Relaxed structures: Nb3MoN4

One point defect at a time was put into Nb3MoN4: N vacancy (next to 3 Mo and 3 Nb); Nb vacancy (site 1 of 2); Mo vacancy. The perfect cell has 32 atoms. Its lattice was held, and the atoms relaxed.

A neutral N vacancy (next to 3 Mo and 3 Nb) in Nb3MoN4 (P-6m2), 32-atom cell, relaxed in r2SCAN:
{"group": "P3m1", "cell": {"a": 5.906, "c": 11.123}, "sites": [["Mo", "1b", "1/3", "2/3", 0.4993], ["Mo", "3d", 0.3357, 0.1678, 0.504], ["N", "1a", 0, 0, 0.1265], ["N", "1a", 0, 0, 0.3875], ["N", "1a", 0, 0, 0.8734], ["N", "3d", 0.0007, 0.5003, 0.6201], ["N", "3d", 0.0078, 0.5039, 0.3781], ["N", "3d", 0.5, 0.0001, 0.126], ["N", "3d", 0.501, 0.0019, 0.8738], ["Nb", "1b", "1/3", "2/3", 0.9977], ["Nb", "1c", "2/3", "1/3", 0.2529], ["Nb", "1c", "2/3", "1/3", 0.7477], ["Nb", "3d", 0.1641, 0.3282, 0.745], ["Nb", "3d", 0.1669, 0.3338, 0.252], ["Nb", "3d", 0.334, 0.167, 0.9991]]}

A neutral N vacancy (next to 3 Mo and 3 Nb) in Nb3MoN4 (P-6m2), 32-atom cell, relaxed in PBEsol:
{"group": "P3m1", "cell": {"a": 5.887, "c": 10.963}, "sites": [["Mo", "1b", "1/3", "2/3", 0.4997], ["Mo", "3d", 0.3373, 0.1687, 0.5034], ["N", "1a", 0, 0, 0.1265], ["N", "1a", 0, 0, 0.387], ["N", "1a", 0, 0, 0.8731], ["N", "3d", 0.0006, 0.5003, 0.6204], ["N", "3d", 0.0078, 0.5039, 0.3779], ["N", "3d", 0.5001, 0.0002, 0.126], ["N", "3d", 0.5009, 0.0018, 0.8739], ["Nb", "1b", "1/3", "2/3", 0.9978], ["Nb", "1c", "2/3", "1/3", 0.2533], ["Nb", "1c", "2/3", "1/3", 0.7471], ["Nb", "3d", 0.1647, 0.3293, 0.7454], ["Nb", "3d", 0.1667, 0.3335, 0.2523], ["Nb", "3d", 0.3339, 0.1669, 0.999]]}

A neutral N vacancy (next to 3 Mo and 3 Nb) in Nb3MoN4 (P-6m2), 32-atom cell, relaxed in r2SCAN+SOC:
{"group": "P3m1", "cell": {"a": 5.906, "c": 11.123}, "sites": [["Mo", "1b", "1/3", "2/3", 0.4993], ["Mo", "3d", 0.3358, 0.1679, 0.5041], ["N", "1a", 0, 0, 0.1265], ["N", "1a", 0, 0, 0.3875], ["N", "1a", 0, 0, 0.8733], ["N", "3d", 0.0007, 0.5003, 0.6201], ["N", "3d", 0.0077, 0.5038, 0.378], ["N", "3d", 0.5, 0.0001, 0.126], ["N", "3d", 0.501, 0.0019, 0.8738], ["Nb", "1b", "1/3", "2/3", 0.9978], ["Nb", "1c", "2/3", "1/3", 0.2529], ["Nb", "1c", "2/3", "1/3", 0.7478], ["Nb", "3d", 0.1642, 0.3283, 0.745], ["Nb", "3d", 0.1669, 0.3338, 0.252], ["Nb", "3d", 0.3339, 0.167, 0.9991]]}

A neutral Nb vacancy (site 1 of 2) in Nb3MoN4 (P-6m2), 32-atom cell, relaxed in r2SCAN:
{"group": "P-6m2", "cell": {"a": 5.906, "c": 11.123}, "sites": [["Mo", "1b", 0, 0, 0.5], ["Mo", "3k", 0.5007, 0.0015, 0.5], ["N", "2i", "2/3", "1/3", 0.1233], ["N", "2i", "2/3", "1/3", 0.3779], ["N", "6n", 0.1652, 0.3304, 0.3785], ["N", "6n", 0.1722, 0.3444, 0.1265], ["Nb", "2h", "1/3", "2/3", 0.2517], ["Nb", "3j", 0.0065, 0.5033, 0], ["Nb", "6n", 0.3313, 0.1656, 0.2445]]}

A neutral Nb vacancy (site 1 of 2) in Nb3MoN4 (P-6m2), 32-atom cell, relaxed in PBEsol:
{"group": "P-6m2", "cell": {"a": 5.887, "c": 10.963}, "sites": [["Mo", "1b", 0, 0, 0.5], ["Mo", "3k", 0.5006, 0.0012, 0.5], ["N", "2i", "2/3", "1/3", 0.1235], ["N", "2i", "2/3", "1/3", 0.3772], ["N", "6n", 0.1651, 0.3301, 0.378], ["N", "6n", 0.1716, 0.3432, 0.1266], ["Nb", "2h", "1/3", "2/3", 0.2521], ["Nb", "3j", 0.0063, 0.5032, 0], ["Nb", "6n", 0.3312, 0.1656, 0.2447]]}

A neutral Nb vacancy (site 1 of 2) in Nb3MoN4 (P-6m2), 32-atom cell, relaxed in r2SCAN+SOC:
{"group": "P-6m2", "cell": {"a": 5.906, "c": 11.123}, "sites": [["Mo", "1b", 0, 0, 0.5], ["Mo", "3k", 0.5007, 0.0014, 0.5], ["N", "2i", "2/3", "1/3", 0.1232], ["N", "2i", "2/3", "1/3", 0.3778], ["N", "6n", 0.1652, 0.3303, 0.3785], ["N", "6n", 0.1722, 0.3444, 0.1265], ["Nb", "2h", "1/3", "2/3", 0.2517], ["Nb", "3j", 0.0069, 0.5034, 0], ["Nb", "6n", 0.3313, 0.1656, 0.2445]]}

A neutral Mo vacancy in Nb3MoN4 (P-6m2), 32-atom cell, relaxed in r2SCAN:
{"group": "P-6m2", "cell": {"a": 5.906, "c": 11.123}, "sites": [["Mo", "3k", 0.0022, 0.5011, 0.5], ["N", "2i", "2/3", "1/3", 0.1276], ["N", "2i", "2/3", "1/3", 0.3816], ["N", "6n", 0.165, 0.33, 0.1267], ["N", "6n", 0.1744, 0.3488, 0.3775], ["Nb", "1a", 0, 0, 0], ["Nb", "2h", "1/3", "2/3", 0.2512], ["Nb", "3j", 0.5005, 0.0009, 0], ["Nb", "6n", 0.3308, 0.1654, 0.257]]}

A neutral Mo vacancy in Nb3MoN4 (P-6m2), 32-atom cell, relaxed in PBEsol:
{"group": "P-6m2", "cell": {"a": 5.887, "c": 10.963}, "sites": [["Mo", "3k", 0.0025, 0.5013, 0.5], ["N", "2i", "2/3", "1/3", 0.1278], ["N", "2i", "2/3", "1/3", 0.3811], ["N", "6n", 0.1649, 0.3298, 0.1267], ["N", "6n", 0.1738, 0.3476, 0.3777], ["Nb", "1a", 0, 0, 0], ["Nb", "2h", "1/3", "2/3", 0.2509], ["Nb", "3j", 0.5004, 0.0008, 0], ["Nb", "6n", 0.3308, 0.1654, 0.257]]}

A neutral Mo vacancy in Nb3MoN4 (P-6m2), 32-atom cell, relaxed in r2SCAN+SOC:
{"group": "P-6m2", "cell": {"a": 5.906, "c": 11.123}, "sites": [["Mo", "3k", 0.0022, 0.5011, 0.5], ["N", "2i", "2/3", "1/3", 0.1276], ["N", "2i", "2/3", "1/3", 0.3816], ["N", "6n", 0.165, 0.33, 0.1267], ["N", "6n", 0.1744, 0.3488, 0.3774], ["Nb", "1a", 0, 0, 0], ["Nb", "2h", "1/3", "2/3", 0.2511], ["Nb", "3j", 0.5005, 0.0009, 0], ["Nb", "6n", 0.3308, 0.1654, 0.257]]}
